Computed properties of InGaAlN3 (P63mc)

The starting structure is that of InN (P6_3mc), with 1/3 of the In replaced by Ga and 1/3 of the In replaced by Al in one ordered arrangement.

r2SCAN: meta-GGA DFT (our DFT code), gave the structure
HSE06: hybrid DFT (VASP), at the r2SCAN geometry
PBEsol: plane-wave DFT (our DFT code), relaxed for itself

Computing times, on virtual CPUs of a shared Intel Xeon (Granite Rapids) server
Method | k-points | One run
r2SCAN (our DFT code) | 8×8×2 | 85 s on 1 CPU
r2SCAN (VASP) | 8×8×2 | not given
PBEsol (our DFT code) | 8×8×2 | 39 s on 1 CPU
LAK (VASP) | 8×8×2 | not given
HSE06 (VASP) | 5×5×1 | not given
One run is the wall time to compute the 12-atom cell from scratch, at fixed geometry with those k-points, plus any analysis of its bands, orbitals and charges, which differs between methods.

The hardness isn't simulated, but is estimated as 0.151 times the shear modulus, by Teter's empirical rule. In tests on known covalent crystals, that was typically within 20% of the measured hardness, and at times 50% off. It leaves out the hardening of real samples by alloying, dopants and other defects.

Hexagonal, P63mc (No. 186), with a = 3.266 Å, c = 16.099 Å
N 2b (2/3, 1/3, 0.2813), 2b (1/3, 2/3, 0.1231), 2b (1/3, 2/3, 0.4718)
Al 2b (1/3, 2/3, 0.0061)
Ga 2b (2/3, 1/3, 0.1619)
In 2b (1/3, 2/3, 0.3359)

Al has 4 N at 1.88 to 1.97 Å; In has 4 N at 2.08 to 2.19 Å; Ga has 4 N at 1.92 to 1.99 Å.

Band gap (eV): r2SCAN gives 1.33, HSE06 gives 2.10, PBEsol gives 0.91
Formation energy (eV/atom): r2SCAN gives −0.693, PBEsol gives −0.594
Volume per atom (Å³): r2SCAN gives 12.40, PBEsol gives 12.38
Bulk modulus (GPa): r2SCAN gives 175, PBEsol gives 169
Vickers hardness estimate (GPa): r2SCAN gives 13.5, PBEsol gives 12.5
Harmonic-mean electron mass (m_e): r2SCAN gives 0.172, PBEsol gives 0.144

In r2SCAN the gap is direct; the valence edge is mainly N p.

At 0 K, PBEsol finds no imaginary vibration at the zone centre.